Relaxed structures: Mn2Fe3Ni5

One point defect at a time was put into Mn2Fe3Ni5: Mn vacancy; Fe vacancy (next to 3 Fe, 1 Mn and 8 Ni); Mn-on-Ni antisite (site 3 of 3). The perfect cell has 30 atoms. Its lattice was held, and the atoms relaxed.

Mn2Fe3Ni5 (P2/m), spin-polarized, relaxed in PBEsol:
{"group": "P2/m", "cell": {"a": 6.051, "b": 2.447, "c": 7.523, "beta": 107.04}, "sites": [["Fe", "1c", 0, 0, 0.5], ["Fe", "2m", 0.4017, 0, 0.6998], ["Mn", "2m", 0.1945, 0, 0.097], ["Ni", "1e", 0.5, 0.5, 0], ["Ni", "2n", 0.1008, 0.5, 0.8002], ["Ni", "2n", 0.2992, 0.5, 0.3979]]}

A neutral Mn vacancy in Mn2Fe3Ni5 (P2/m), 30-atom cell, spin-polarized, relaxed in PBEsol (doubtful):
29
Lattice="6.0498 0 -0.0967 0 7.3416 0 -2.0887 0 7.2273" pbc="T T T"
Ni 3.012 1.216 -0.03
Ni 3.012 6.126 -0.03
Mn 0.877 0 0.625
Mn 0.987 2.376 0.683
Mn 0.987 4.966 0.683
Ni 5.035 3.671 1.337
Ni 4.997 1.224 1.405
Ni 4.997 6.118 1.405
Fe 3.01 0 2.119
Fe 2.989 2.446 2.118
Fe 2.989 4.896 2.118
Ni 0.973 3.671 2.834
Ni 0.973 1.224 2.871
Ni 0.973 6.118 2.871
Fe 5.001 2.458 3.518
Fe 5.001 4.884 3.518
Fe -1.038 0 3.636
Ni 2.998 1.219 4.253
Ni 2.966 3.671 4.286
Ni 2.998 6.123 4.253
Fe 0.945 2.449 4.993
Fe 0.945 4.892 4.993
Fe 1.072 0 5.079
Ni -1.019 1.22 5.726
Ni -1.019 6.122 5.726
Ni -1.072 3.671 5.792
Mn 2.991 2.293 6.449
Mn 2.991 5.048 6.449
Ni 0.932 3.671 7.169

A neutral Fe vacancy (next to 3 Fe, 1 Mn and 8 Ni) in Mn2Fe3Ni5 (P2/m), 30-atom cell, spin-polarized, relaxed in PBEsol (doubtful):
29
Lattice="6.0498 0 -0.0967 0 7.3416 0 -2.0887 0 7.2273" pbc="T T T"
Ni 3.008 1.217 -0.049
Ni 3.008 6.125 -0.049
Mn 0.966 0 0.668
Mn 0.975 2.386 0.701
Mn 0.975 4.956 0.701
Ni 5.028 3.671 1.34
Ni 5 1.213 1.386
Ni 5 6.128 1.386
Fe 2.981 0 2.132
Fe 3.017 2.457 2.127
Fe 3.017 4.884 2.127
Ni 0.985 1.216 2.869
Ni 0.98 3.671 2.873
Ni 0.985 6.125 2.869
Fe 5.002 2.448 3.509
Fe 5.002 4.894 3.509
Fe -0.966 0 3.656
Ni 2.995 1.225 4.248
Ni 2.995 6.116 4.248
Ni 2.966 3.671 4.299
Fe 0.964 2.36 5.016
Fe 0.964 4.981 5.016
Ni -1.041 1.205 5.755
Ni -1.063 3.671 5.778
Ni -1.041 6.137 5.755
Mn 2.896 0 6.377
Mn 2.983 2.374 6.433
Mn 2.983 4.968 6.433
Ni 0.954 3.671 7.162

A neutral Mn-on-Ni antisite (site 3 of 3) in Mn2Fe3Ni5 (P2/m), 30-atom cell, spin-polarized, relaxed in PBEsol (doubtful):
30
Lattice="6.0498 0 -0.0967 0 7.3416 0 -2.0887 0 7.2273" pbc="T T T"
Ni 3.036 1.224 -0.027
Mn 0.967 2.508 0.679
Mn 0.984 4.894 0.691
Mn 0.967 7.28 0.679
Ni 5.022 1.224 1.355
Ni 5.003 3.668 1.366
Ni 5.003 6.121 1.366
Fe 3.01 0.005 2.14
Fe 3.01 2.442 2.14
Fe 2.983 4.894 2.105
Ni 0.985 1.224 2.856
Ni 0.973 3.671 2.865
Ni 0.973 6.117 2.865
Fe 4.99 4.894 3.507
Fe -1.041 0.005 3.612
Fe -1.041 2.443 3.612
Mn 3.005 1.224 4.318
Ni 2.978 3.666 4.28
Ni 2.978 6.122 4.28
Fe 0.984 0.005 5.025
Fe 0.984 2.442 5.025
Fe 0.938 4.894 4.998
Ni -1.04 1.224 5.774
Ni -1.064 3.666 5.752
Ni -1.064 6.123 5.752
Mn 2.972 0.096 6.413
Mn 2.972 2.352 6.413
Mn 2.989 4.894 6.448
Ni 0.947 3.665 7.166
Ni 0.947 6.124 7.166
